Sc4LiAg3 (P4/mmm)

Sc4LiAg3 was derived from Sc4PdAg3 (P4/mmm) by replacing Pd by Li.

Our DFT code relaxed the cell in r2SCAN, with our DFT code's soft PAW datasets, plane waves to 500 eV, Gaussian smearing of 0.1 eV. A copy was also relaxed with the hybrid HSE06 (our DFT code), PBEsol (our DFT code) and the machine-learned potential PET-OMAD-S.

Computing times, on virtual CPUs of a shared AMD EPYC server
Method | k-points | One run
r2SCAN (our DFT code) | 11×11×3 | 48 s on 1 CPU
PBEsol (our DFT code) | 11×11×3 | 23 s on 1 CPU
MS-B86bl (VASP) | 11×11×3 | not given
LAK (VASP) | 11×11×3 | not given
HSE06 (our DFT code) | 9×9×3 | 53 s on 6 CPUs
PET-OMAD-S | n/a | under 1 s on 1 CPU
One run is the wall time to compute the 8-atom cell from scratch, at fixed geometry with those k-points, plus any analysis of its bands, orbitals and charges, which differs between methods.

HSE06 tends to make a metal's bands too wide and its moments too large, so a GGA is often nearer to measurement. The density of states is a broadened average over interpolated bands, and can be 20% or more from the value at the Fermi level itself.

The crystal is tetragonal (P4/mmm). Its primitive cell in POSCAR format:
Sc4LiAg3
1.0
3.4282 0 0
0 3.4282 0
0 0 13.7278
Sc Li Ag
4 1 3
Direct
0 0 0.1297
0 0 0.8703
0 0 0.3762
0 0 0.6238
0.5 0.5 0
0.5 0.5 0.5
0.5 0.5 0.2495
0.5 0.5 0.7505

Property | Method and value
Formation energy (eV/atom) | r2SCAN gives −0.167, HSE06 gives −0.170, PBEsol gives −0.179, PET-OMAD-S gives −0.184
Volume per atom (Å³) | r2SCAN gives 20.17, HSE06 gives 20.44, PBEsol gives 19.55, PET-OMAD-S gives 19.48
Bulk modulus (GPa) | r2SCAN gives 66, HSE06 gives 63, PBEsol gives 68, PET-OMAD-S gives 66
Density of states at E_F (states/eV per atom) | r2SCAN gives 0.78, HSE06 gives 0.66, PBEsol gives 0.95
Shear modulus (GPa) | r2SCAN gives 30, PET-OMAD-S gives 28
Debye temperature from elasticity (K) | r2SCAN gives 294, PET-OMAD-S gives 282
Highest phonon at Γ (cm⁻¹) | HSE06 gives 373, PBEsol gives 370, PET-OMAD-S gives 361

It has no band gap in r2SCAN, and the states at the Fermi level are mainly Sc d. It has none in HSE06 either.

At 0 K, PBEsol finds no imaginary vibration at the zone centre.